Relaxed structures: YAgO2

In YAgO2, every Ag atom was replaced by Cu or Au. Each began in the structure of YAgO2, and the atoms and the lattice relaxed within its symmetry.

YAgO2 (P63/mmc), relaxed in LDA (Quantum ESPRESSO):
{"group": "P6_3/mmc", "cell": {"a": 3.456, "c": 12.131}, "sites": [["Ag", "2c", "1/3", "2/3", 0.25], ["O", "4f", "1/3", "2/3", 0.0842], ["Y", "2a", 0, 0, 0]]}

YCuO2 (P63/mmc), relaxed in LDA (Quantum ESPRESSO):
{"group": "P6_3/mmc", "cell": {"a": 3.481, "c": 11.154}, "sites": [["Cu", "2c", "1/3", "2/3", 0.25], ["O", "4f", "1/3", "2/3", 0.0902], ["Y", "2a", 0, 0, 0]]}

YAuO2 (P63/mmc), relaxed in LDA (Quantum ESPRESSO):
{"group": "P6_3/mmc", "cell": {"a": 3.496, "c": 11.888}, "sites": [["Au", "2c", "1/3", "2/3", 0.25], ["O", "4f", "1/3", "2/3", 0.0824], ["Y", "2a", 0, 0, 0]]}

YAuO2 (P63/mmc), held on the lattice of YAgO2, relaxed in PBEsol (VASP):
{"group": "P6_3/mmc", "cell": {"a": 3.488, "c": 12.247}, "sites": [["Au", "2c", "1/3", "2/3", 0.25], ["O", "4f", "1/3", "2/3", 0.0845], ["Y", "2a", 0, 0, 0]]}

YAuO2 (P63/mmc), held on the lattice of YAgO2, relaxed in LDA (Quantum ESPRESSO):
{"group": "P6_3/mmc", "cell": {"a": 3.456, "c": 12.131}, "sites": [["Au", "2c", "1/3", "2/3", 0.25], ["O", "4f", "1/3", "2/3", 0.0844], ["Y", "2a", 0, 0, 0]]}
